Cd2Hg3SeTe4 (Imm2)

The starting structure is that of HgTe (F-43m), with 1/5 of the Te replaced by Se and 2/5 of the Hg replaced by Cd in one ordered arrangement.

PBEsol: plane-wave DFT (VASP), gave the structure
MACE-MPA-0: machine-learned potential, relaxed for itself
LAK: meta-GGA DFT (VASP), at the PBEsol geometry

Computing times, on virtual CPUs of a shared server
Method | k-points | One run
PBEsol (VASP) | 5×5×5 | 4.3 min on 1 CPU
LAK (VASP) | 5×5×5 | 8.4 min on 2 CPUs
MACE-MPA-0 | n/a | under 1 s on 1 CPU
One run is the wall time to compute the 10-atom cell from scratch, at fixed geometry with those k-points, plus any analysis of its bands, orbitals and charges, which differs between methods.

Spin-orbit coupling is left out of the properties listed below, though the crystal holds Hg and Te.

Property | PBEsol | MACE-MPA-0 | LAK
Band gap (eV) | 0.00 | n/a | 0.15
Formation energy (eV/atom) | −0.241 | −0.312 | n/a
Volume per atom (Å³) | 33.28 | 35.75 | n/a
Bulk modulus (GPa) | 43 | 35 | n/a
Shear modulus (GPa) | 14 | 13 | n/a
Debye temperature from elasticity (K) | 146 | 144 | n/a
Highest TO phonon at Γ (cm⁻¹) | 165 | 154 | n/a

It has no band gap in PBEsol.

At 0 K, PBEsol finds no imaginary vibration at the zone centre.

data_Cd2Hg3SeTe4
_symmetry_space_group_name_H-M 'Imm2'
_symmetry_Int_Tables_number 44
_cell_length_a 4.563
_cell_length_b 22.759
_cell_length_c 6.411
_cell_angle_alpha 90
_cell_angle_beta 90
_cell_angle_gamma 90
loop_
_atom_site_label
_atom_site_fract_x
_atom_site_fract_y
_atom_site_fract_z
Se1 0 0.5 0.2499
Cd1 0 0.2008 0.0073
Te1 0 0.0976 0.2479
Te2 0 0.3026 0.2529
Hg1 0 0 0.9768
Hg2 0 0.4053 0.0037

Cd has 4 Te at 2.80 to 2.81 Å.